Computed properties of Sn6Si5C (P3m1)

The starting structure is that of Si (P6_3/mmc), with 1/2 of the Si replaced by Sn and 1/12 of the Si replaced by C in one ordered arrangement.

GPAW relaxed the cell in PBEsol, with GPAW's PBE PAW data sets, plane waves to 550 eV, Gaussian smearing of 0.1 eV. A copy was also relaxed with the machine-learned potential PET-MAD-S 1.6.

Computing times, on virtual CPUs of a shared server
Method | k-points | One run
PBEsol (GPAW) | 9×9×2 | 1.9 min on 8 CPUs
r2SCAN (VASP) | 9×9×2 | not given
PET-MAD-S 1.6 | n/a | under 1 s on 1 CPU
One run is the wall time to compute the 12-atom cell from scratch, at fixed geometry with those k-points, plus any analysis of its bands, orbitals and charges, which differs between methods.

A machine-learned potential finds that this structure, once disturbed, distorts and gains at least 200 meV per atom. The density of states is a broadened average over interpolated bands, and can be 20% or more from the value at the Fermi level itself. The formation energy's elemental references include diamond-cubic C.

Property | PBEsol | PET-MAD-S 1.6
Formation energy (eV/atom) | 0.483 | 0.531
Volume per atom (Å³) | 24.89 | 25.47
Density of states within 0.4 eV of E_F (states/eV per atom) | 0.26 | n/a

It has no band gap in PBEsol. The tight-binding model GFN1-xTB has no result, as its cell changes shape by over a third as it relaxes.

At 0 K, PET-MAD-S 1.6 finds it unstable against strain. In PBEsol it is unstable against its elements.

{"space_group": "P3m1 (No. 156)", "abc_angstrom": [4.066, 4.066, 20.86], "angles": [90, 90, 120], "sites": [["C", "1b", 0.3333, 0.6667, 0.1809], ["Si", "1a", 0, 0, 0.166], ["Si", "1a", 0, 0, 0.4755], ["Si", "1b", 0.3333, 0.6667, 0.6457], ["Si", "1b", 0.3333, 0.6667, 0.8494], ["Si", "1a", 0, 0, 0.8167], ["Sn", "1a", 0, 0, 0.0411], ["Sn", "1b", 0.3333, 0.6667, 0.2848], ["Sn", "1a", 0, 0, 0.3531], ["Sn", "1b", 0.3333, 0.6667, 0.5218], ["Sn", "1a", 0, 0, 0.6917], ["Sn", "1b", 0.3333, 0.6667, 0.9733]]}